Relaxed structures: Ti2MnPt2PdAl2

One point defect at a time was put into Ti2MnPt2PdAl2: Al vacancy; Al-on-Ti antisite; Pt vacancy (next to 4 Al, 4 Mn and 4 Ti). The perfect cell has 32 atoms. Its lattice was held, and the atoms relaxed.

Ti2MnPt2PdAl2 (P-4m2), relaxed in PBEsol:
{"group": "P-4m2", "cell": {"a": 4.094, "c": 6.732}, "sites": [["Al", "2g", 0, 0.5, 0.7553], ["Mn", "1a", 0, 0, 0], ["Pd", "1c", 0.5, 0.5, 0.5], ["Pt", "1b", 0.5, 0.5, 0], ["Pt", "1d", 0, 0, 0.5], ["Ti", "2g", 0, 0.5, 0.2327]]}

A neutral Al vacancy in Ti2MnPt2PdAl2 (P-4m2), 32-atom cell, relaxed in PBEsol:
{"group": "Imm2", "cell": {"a": 8.187, "b": 8.187, "c": 13.464}, "sites": [["Al", "2a", 0, 0, 0.1254], ["Al", "2a", 0, 0, 0.6291], ["Al", "2b", 0, 0.5, 0.1288], ["Al", "8e", 0.2486, 0.2483, 0.372], ["Mn", "4c", 0.2474, 0, 0.255], ["Mn", "4c", 0.2488, 0, 0.7469], ["Pd", "4d", 0, 0.2488, 0.0023], ["Pd", "4d", 0, 0.2567, 0.4992], ["Pt", "4c", 0.2496, 0, 0.5086], ["Pt", "4c", 0.2498, 0.5, 0.4906], ["Pt", "4d", 0, 0.2469, 0.2466], ["Pt", "4d", 0, 0.2558, 0.752], ["Ti", "2a", 0, 0, 0.3695], ["Ti", "2a", 0, 0, 0.8619], ["Ti", "2b", 0, 0.5, 0.3603], ["Ti", "2b", 0, 0.5, 0.871], ["Ti", "8e", 0.2403, 0.2675, 0.6339]]}

A neutral Al-on-Ti antisite in Ti2MnPt2PdAl2 (P-4m2), 32-atom cell, relaxed in PBEsol:
32
Lattice="0 8.1874 0 -8.1874 0 0 4.0937 4.0937 6.732" pbc="T T T"
Pt -6.179 2.047 0.038
Pt -2.009 2.047 0.038
Mn -4.094 4.11 0.012
Mn -4.094 8.171 0.012
Ti 0 6.141 1.544
Ti -4.094 2.047 1.552
Al 0 2.047 1.649
Al -6.146 4.101 1.643
Al -2.042 4.101 1.643
Ti -4.094 6.141 1.571
Al -6.146 8.181 1.643
Al -2.042 8.181 1.643
Pd -6.14 2.047 3.343
Pd -2.047 2.047 3.343
Pt 0 4.095 3.339
Pt 0 8.187 3.339
Pt -4.094 4.093 3.361
Pd -2.036 6.141 3.362
Pd 2.036 6.141 3.362
Pt -4.094 8.188 3.361
Al -4.094 6.141 5.06
Al 0 6.141 5.125
Al -4.094 10.234 5.077
Al 0 10.234 5.078
Ti -2.058 4.098 5.177
Ti 2.058 4.098 5.177
Ti -2.058 8.183 5.177
Ti 2.058 8.183 5.177
Mn -4.094 4.085 6.708
Mn -4.094 8.196 6.708
Pt -2.039 10.234 6.724
Pt 2.039 10.234 6.724

A neutral Pt vacancy (next to 4 Al, 4 Mn and 4 Ti) in Ti2MnPt2PdAl2 (P-4m2), 32-atom cell, relaxed in PBEsol:
{"group": "I-4m2", "cell": {"a": 8.187, "c": 13.464}, "sites": [["Al", "8i", 0, 0.2497, 0.1195], ["Al", "8i", 0, 0.2564, 0.6243], ["Mn", "8g", 0.2449, 0.2449, 0.5], ["Pd", "2c", 0, 0.5, 0.25], ["Pd", "2d", 0, 0.5, 0.75], ["Pd", "4e", 0, 0, 0.2434], ["Pt", "2b", 0, 0, 0.5], ["Pt", "4f", 0, 0.5, 0.0019], ["Pt", "8h", 0.2487, 0.2513, 0.75], ["Ti", "8i", 0, 0.2283, 0.9037], ["Ti", "8i", 0, 0.2449, 0.3802]]}
